Relaxed structures: Ga5N2P2As

In Ga5N2P2As, every Ga atom was replaced by B, Al or In. Each began in the structure of Ga5N2P2As, and the atoms and the lattice relaxed within its symmetry.

Ga5N2P2As (Imm2), relaxed in LDA (CP2K):
{"group": "Imm2", "cell": {"a": 3.622, "b": 3.623, "c": 24.796}, "sites": [["As", "2b", 0, 0.5, 0.5649], ["Ga", "2a", 0, 0, 0.0043], ["Ga", "2a", 0, 0, 0.2017], ["Ga", "2a", 0, 0, 0.3907], ["Ga", "2a", 0, 0, 0.6258], ["Ga", "2a", 0, 0, 0.7774], ["N", "2b", 0, 0.5, 0.1655], ["N", "2b", 0, 0.5, 0.7379], ["P", "2b", 0, 0.5, 0.3342], ["P", "2b", 0, 0.5, 0.9476]]}

B5N2P2As (Imm2), relaxed in PBEsol (our DFT code):
{"group": "Imm2", "cell": {"a": 2.99, "b": 2.999, "c": 21.05}, "sites": [["As", "2a", 0, 0, 0.5622], ["B", "2b", 0, 0.5, 0.0017], ["B", "2b", 0, 0.5, 0.202], ["B", "2b", 0, 0.5, 0.3919], ["B", "2b", 0, 0.5, 0.6238], ["B", "2b", 0, 0.5, 0.7805], ["N", "2a", 0, 0, 0.1634], ["N", "2a", 0, 0, 0.7402], ["P", "2a", 0, 0, 0.337], ["P", "2a", 0, 0, 0.9473]]}

B5N2P2As (Imm2), relaxed in LDA (CP2K):
{"group": "Imm2", "cell": {"a": 2.968, "b": 2.977, "c": 20.912}, "sites": [["As", "2b", 0, 0.5, 0.562], ["B", "2a", 0, 0, 0.0017], ["B", "2a", 0, 0, 0.2019], ["B", "2a", 0, 0, 0.3921], ["B", "2a", 0, 0, 0.6234], ["B", "2a", 0, 0, 0.7808], ["N", "2b", 0, 0.5, 0.1631], ["N", "2b", 0, 0.5, 0.7404], ["P", "2b", 0, 0.5, 0.3372], ["P", "2b", 0, 0.5, 0.9475]]}

Al5N2P2As (Imm2), relaxed in PBEsol (our DFT code):
{"group": "Imm2", "cell": {"a": 3.639, "b": 3.639, "c": 24.185}, "sites": [["Al", "2b", 0, 0.5, 0.2314], ["Al", "2b", 0, 0.5, 0.3656], ["Al", "2b", 0, 0.5, 0.6121], ["Al", "2b", 0, 0.5, 0.7984], ["Al", "2b", 0, 0.5, 0.9926], ["As", "2a", 0, 0, 0.9293], ["N", "2a", 0, 0, 0.329], ["N", "2a", 0, 0, 0.7678], ["P", "2a", 0, 0, 0.1716], ["P", "2a", 0, 0, 0.5523]]}

Al5N2P2As (Imm2), relaxed in LDA (CP2K):
{"group": "Imm2", "cell": {"a": 3.605, "b": 3.605, "c": 24.078}, "sites": [["Al", "2b", 0, 0.5, 0.0073], ["Al", "2b", 0, 0.5, 0.2015], ["Al", "2b", 0, 0.5, 0.3882], ["Al", "2b", 0, 0.5, 0.6335], ["Al", "2b", 0, 0.5, 0.7694], ["As", "2a", 0, 0, 0.5702], ["N", "2a", 0, 0, 0.1705], ["N", "2a", 0, 0, 0.7327], ["P", "2a", 0, 0, 0.329], ["P", "2a", 0, 0, 0.9478]]}

In5N2P2As (Imm2), relaxed in PBEsol (our DFT code):
{"group": "Imm2", "cell": {"a": 3.98, "b": 3.983, "c": 26.879}, "sites": [["As", "2a", 0, 0, 0.9346], ["In", "2b", 0, 0.5, 0.2233], ["In", "2b", 0, 0.5, 0.3736], ["In", "2b", 0, 0.5, 0.6095], ["In", "2b", 0, 0.5, 0.7983], ["In", "2b", 0, 0.5, 0.9951], ["N", "2a", 0, 0, 0.3342], ["N", "2a", 0, 0, 0.7626], ["P", "2a", 0, 0, 0.1663], ["P", "2a", 0, 0, 0.5523]]}

In5N2P2As (Imm2), relaxed in LDA (CP2K):
{"group": "Imm2", "cell": {"a": 3.953, "b": 3.955, "c": 26.815}, "sites": [["As", "2b", 0, 0.5, 0.935], ["In", "2a", 0, 0, 0.2227], ["In", "2a", 0, 0, 0.3742], ["In", "2a", 0, 0, 0.6093], ["In", "2a", 0, 0, 0.7984], ["In", "2a", 0, 0, 0.9953], ["N", "2b", 0, 0.5, 0.3347], ["N", "2b", 0, 0.5, 0.7621], ["P", "2b", 0, 0.5, 0.1659], ["P", "2b", 0, 0.5, 0.5523]]}

Al5N2P2As (Imm2), held on the lattice of Ga5N2P2As, relaxed in r2SCAN (our DFT code):
{"group": "Imm2", "cell": {"a": 3.649, "b": 3.65, "c": 24.949}, "sites": [["Al", "2b", 0, 0.5, 0.0069], ["Al", "2b", 0, 0.5, 0.2015], ["Al", "2b", 0, 0.5, 0.3887], ["Al", "2b", 0, 0.5, 0.6319], ["Al", "2b", 0, 0.5, 0.771], ["As", "2a", 0, 0, 0.5692], ["N", "2a", 0, 0, 0.1692], ["N", "2a", 0, 0, 0.7338], ["P", "2a", 0, 0, 0.3299], ["P", "2a", 0, 0, 0.9478]]}

Al5N2P2As (Imm2), held on the lattice of Ga5N2P2As, relaxed in PBEsol (our DFT code):
{"group": "Imm2", "cell": {"a": 3.645, "b": 3.646, "c": 24.902}, "sites": [["Al", "2b", 0, 0.5, 0.0071], ["Al", "2b", 0, 0.5, 0.2016], ["Al", "2b", 0, 0.5, 0.3883], ["Al", "2b", 0, 0.5, 0.6329], ["Al", "2b", 0, 0.5, 0.77], ["As", "2a", 0, 0, 0.5698], ["N", "2a", 0, 0, 0.1699], ["N", "2a", 0, 0, 0.7333], ["P", "2a", 0, 0, 0.3293], ["P", "2a", 0, 0, 0.9477]]}

Al5N2P2As (Imm2), held on the lattice of Ga5N2P2As, relaxed in LDA (CP2K):
{"group": "Imm2", "cell": {"a": 3.622, "b": 3.623, "c": 24.797}, "sites": [["Al", "2a", 0, 0, 0.0069], ["Al", "2a", 0, 0, 0.2015], ["Al", "2a", 0, 0, 0.3886], ["Al", "2a", 0, 0, 0.632], ["Al", "2a", 0, 0, 0.7709], ["As", "2b", 0, 0.5, 0.5693], ["N", "2b", 0, 0.5, 0.1694], ["N", "2b", 0, 0.5, 0.7337], ["P", "2b", 0, 0.5, 0.3299], ["P", "2b", 0, 0.5, 0.9478]]}
